Ti2Ru3Ir3 (P-4m2)

Ti2Ru3Ir3 was modelled from Ti2Ru3Co3 (P-4m2; itself made from TaCo3 by substitution) by replacing Co by Ir.

How was it computed?
We optimised the atoms and lattice with plane-wave PBE in Quantum ESPRESSO, keeping the symmetry. For comparison we relaxed it with the machine-learned potential PET-OMat-S.

Computing times, on virtual CPUs of a shared server
Method | k-points | One run
PBE (Quantum ESPRESSO) | 9×9×5 | 95 s on 8 CPUs
LAK (VASP) | 9×9×5 | not given
PET-OMat-S | n/a | under 1 s on 1 CPU
One run is the wall time to compute the 8-atom cell from scratch, at fixed geometry with those k-points, plus any analysis of its bands, orbitals and charges, which differs between methods.

The density of states is a broadened average over interpolated bands, and can be 20% or more from the value at the Fermi level itself.

What does the calculation predict?
Property | PBE | PET-OMat-S
Formation energy (eV/atom) | −0.466 | −0.469
Volume per atom (Å³) | 14.40 | 14.41
Bulk modulus (GPa) | n/a | 244
Density of states at E_F (states/eV per atom) | 1.12 | n/a

It has no band gap in PBE, and the states at the Fermi level are mainly Ru d and Ir d.

What is known of its stability?
At 0 K, PET-OMat-S finds no imaginary vibration in a supercell of 32 atoms.

Where are the atoms?
The crystal is tetragonal (P-4m2). Its primitive cell in fractional coordinates:
a, b, c = 3.862, 3.862, 7.725 Å; α, β, γ = 90°, 90°, 90°
Ti 0 0 0
Ti 0 0 0.5
Ir 0.5 0.5 0
Ir 0.5 0 0.2514
Ir 0 0.5 0.7486
Ru 0 0.5 0.2513
Ru 0.5 0.5 0.5
Ru 0.5 0 0.7487